Crystal record: MgMn2Zn3S2Se4 (Cm)

This crystal was built from MgZn5S2Se4 (Cm; itself made from ZnSe by substitution) by replacing 40% of the Zn by Cd in an ordered pattern, then replacing Cd by Mn.

r2SCAN: meta-GGA DFT (VASP), gave the structure
HSE06: hybrid DFT (VASP), at the r2SCAN geometry
PBEsol: plane-wave DFT (VASP), relaxed for itself

Computing times, on virtual CPUs of a shared Intel Xeon server
Method | k-points | One run
r2SCAN (VASP) | 6×4×6 | not given
PBEsol (VASP) | 6×4×6 | not given
HSE06 (VASP) | 4×2×4 | not given
PBEsol+DMFT (w2dynamics) | 10×6×10 | 22 min on 16 CPUs
One run is the wall time to compute the 12-atom cell from scratch, at fixed geometry with those k-points, plus any analysis of its bands, orbitals and charges, which differs between methods. DMFT's k-points and times are for primitive cells, which can have fewer atoms, and one run covers its bands and all the iterations of its loop.

The formation energy's elemental references include antiferromagnetic fcc Mn and the S8 molecule. The spins were started parallel, and another order may lie lower.

data_MgMn2Zn3S2Se4
_symmetry_space_group_name_H-M 'Cm'
_symmetry_Int_Tables_number 8
_cell_length_a 20.97
_cell_length_b 4.014
_cell_length_c 6.58
_cell_angle_alpha 90
_cell_angle_beta 90.16
_cell_angle_gamma 90
loop_
_atom_site_label
_atom_site_fract_x
_atom_site_fract_y
_atom_site_fract_z
Mg1 0.2264 0 0.5095
S1 0.7765 0 0.3683
S2 0.2268 0 0.8865
Mn1 0.116 0 0.9946
Zn1 0.5551 0 0.4977
Zn2 0.7756 0 0.0094
Zn3 0.4431 0 0.9964
Mn2 0.8847 0 0.4923
Se1 0.1112 0 0.3799
Se2 0.5532 0 0.8693
Se3 0.4459 0 0.3675
Se4 0.8857 0 0.8786

Method | Band gap (eV) | Formation energy (eV/atom) | Spin moment per atom (μB) | Volume per atom (Å³)
r2SCAN | 1.49 | −1.016 | 0.83 | 23.08
HSE06 | 2.19 | n/a | 0.83 | n/a
PBEsol | 0.71 | −0.662 | 0.83 | 22.49

In r2SCAN the valence edge is mainly Se p and Mn d; the conduction edge is mainly Zn s and Se s. Dynamical mean-field theory (PBEsol+DMFT in w2dynamics; U = 6 eV and J = 0.76 eV on Mn d; a static U of 3 eV on S p and 3 eV on Se p) describes the paramagnet at 600 K. Such results depend on U and J, and a gap is typically 0.6 eV off. The paramagnet is an insulator, whose gap is set by a wide band with few states. It has a gap of about 2.1 eV and unscreened d moments of up to 4.8 μB.

At 0 K, the machine-learned potential PET-OMat-S+D3(BJ) finds no imaginary vibration in a supercell of 48 atoms.